Relaxed structures: BaCu2O2

A uniaxial stress strained BaCu2O2 along [100]. Positive strain is tensile. The atoms and the rest of the lattice relaxed, so that the only stress is the imposed one.

BaCu2O2 (I41/amd), -1% uniaxial strain along [100], relaxed in r2SCAN (VASP):
{"group": "Imma", "cell": {"a": 5.669, "b": 5.734, "c": 10.097}, "sites": [["Ba", "4e", 0, 0.25, 0.8751], ["Cu", "4b", 0, 0, 0.5], ["Cu", "4c", 0.25, 0.25, 0.25], ["O", "4e", 0, 0.25, 0.1349], ["O", "4e", 0, 0.25, 0.6135]]}

BaCu2O2 (I41/amd), -1% uniaxial strain along [100], relaxed in PBEsol (VASP):
{"group": "Imma", "cell": {"a": 5.613, "b": 5.68, "c": 10.009}, "sites": [["Ba", "4e", 0, 0.25, 0.875], ["Cu", "4b", 0, 0, 0.5], ["Cu", "4c", 0.25, 0.25, 0.25], ["O", "4e", 0, 0.25, 0.1335], ["O", "4e", 0, 0.25, 0.6148]]}

BaCu2O2 (I41/amd), +1% uniaxial strain along [100], relaxed in r2SCAN (VASP):
{"group": "Imma", "cell": {"a": 5.718, "b": 5.783, "c": 10.023}, "sites": [["Ba", "4e", 0, 0.25, 0.875], ["Cu", "4b", 0, 0, 0.5], ["Cu", "4c", 0.25, 0.25, 0.25], ["O", "4e", 0, 0.25, 0.1357], ["O", "4e", 0, 0.25, 0.6127]]}

BaCu2O2 (I41/amd), +1% uniaxial strain along [100], relaxed in PBEsol (VASP):
{"group": "Imma", "cell": {"a": 5.663, "b": 5.727, "c": 9.94}, "sites": [["Ba", "4e", 0, 0.25, 0.875], ["Cu", "4b", 0, 0, 0.5], ["Cu", "4c", 0.25, 0.25, 0.25], ["O", "4e", 0, 0.25, 0.1343], ["O", "4e", 0, 0.25, 0.6141]]}

BaCu2O2 (I41/amd), +2% uniaxial strain along [100], relaxed in r2SCAN (VASP) (doubtful):
{"group": "Imma", "cell": {"a": 5.71, "b": 5.84, "c": 9.988}, "sites": [["Ba", "4e", 0, 0.25, 0.8751], ["Cu", "4b", 0, 0, 0.5], ["Cu", "4c", 0.25, 0.25, 0.25], ["O", "4e", 0, 0.25, 0.1353], ["O", "4e", 0, 0.25, 0.6115]]}

BaCu2O2 (I41/amd), +2% uniaxial strain along [100], relaxed in PBEsol (VASP):
{"group": "Imma", "cell": {"a": 5.655, "b": 5.784, "c": 9.907}, "sites": [["Ba", "4e", 0, 0.25, 0.875], ["Cu", "4b", 0, 0, 0.5], ["Cu", "4c", 0.25, 0.25, 0.25], ["O", "4e", 0, 0.25, 0.1339], ["O", "4e", 0, 0.25, 0.6128]]}

BaCu2O2 (I41/amd), +2% uniaxial strain along [100], other dimensions held, relaxed in r2SCAN (VASP):
{"group": "Imma", "cell": {"a": 5.726, "b": 5.84, "c": 10.059}, "sites": [["Ba", "4e", 0, 0.25, 0.8752], ["Cu", "4b", 0, 0, 0.5], ["Cu", "4c", 0.25, 0.25, 0.25], ["O", "4e", 0, 0.25, 0.1359], ["O", "4e", 0, 0.25, 0.6113]]}

BaCu2O2 (I41/amd), +2% uniaxial strain along [100], other dimensions held, relaxed in PBEsol (VASP):
{"group": "Imma", "cell": {"a": 5.67, "b": 5.784, "c": 9.976}, "sites": [["Ba", "4e", 0, 0.25, 0.8751], ["Cu", "4b", 0, 0, 0.5], ["Cu", "4c", 0.25, 0.25, 0.25], ["O", "4e", 0, 0.25, 0.1346], ["O", "4e", 0, 0.25, 0.6126]]}
